EuSrAgAuAs2 (P3m1)

EuSrAgAuAs2 was built from EuSrAg2As2 (P-3m1; itself made from EuAgAs by substitution) by making a 1 + 1 superlattice of Ag and Au (0001) planes.

PBEsol: plane-wave DFT (VASP), gave the structure
PET-OMat-S: machine-learned potential, relaxed for itself
rSCAN: meta-GGA DFT (VASP), at the PBEsol geometry

Computing times, on virtual CPUs of a shared server
Method | k-points | One run
PBEsol (VASP) | 10×10×5 | 2.7 min on 16 CPUs
rSCAN (VASP) | 10×10×5 | 25 min on 6 CPUs
PET-OMat-S | n/a | under 1 s on 1 CPU
One run is the wall time to compute the 6-atom cell from scratch, at fixed geometry with those k-points, plus any analysis of its bands, orbitals and charges, which differs between methods.

PBEsol: Without U the 4f levels lie too near the Fermi level. rSCAN: Without U the 4f levels lie too near the Fermi level. The spins were started parallel, and another order may lie lower.

The crystal is trigonal (P3m1). Its primitive cell in JSON:
{"lattice_angstrom": [[4.4519, 0.0, 0.0], [-2.2259, 3.8554, 0.0], [0.0, 0.0, 8.1361]], "species": ["As", "As", "Sr", "Au", "Ag", "Eu"], "fractional": [[0.6667, 0.3333, 0.7432], [0.3333, 0.6667, 0.2624], [0.0, 0.0, 0.9988], [0.3333, 0.6667, 0.7355], [0.6667, 0.3333, 0.2596], [0.0, 0.0, 0.5006]]}

At 0 K, PET-OMat-S finds no imaginary vibration in a supercell of 48 atoms.

Property | Method and value
Formation energy (eV/atom) | PBEsol gives −0.875, PET-OMat-S gives −0.859
Spin moment per atom (μB) | PBEsol gives 1.16, rSCAN gives 1.16
Volume per atom (Å³) | PBEsol gives 23.27, PET-OMat-S gives 24.82
Bulk modulus (GPa) | PET-OMat-S gives 53

It has no band gap in PBEsol.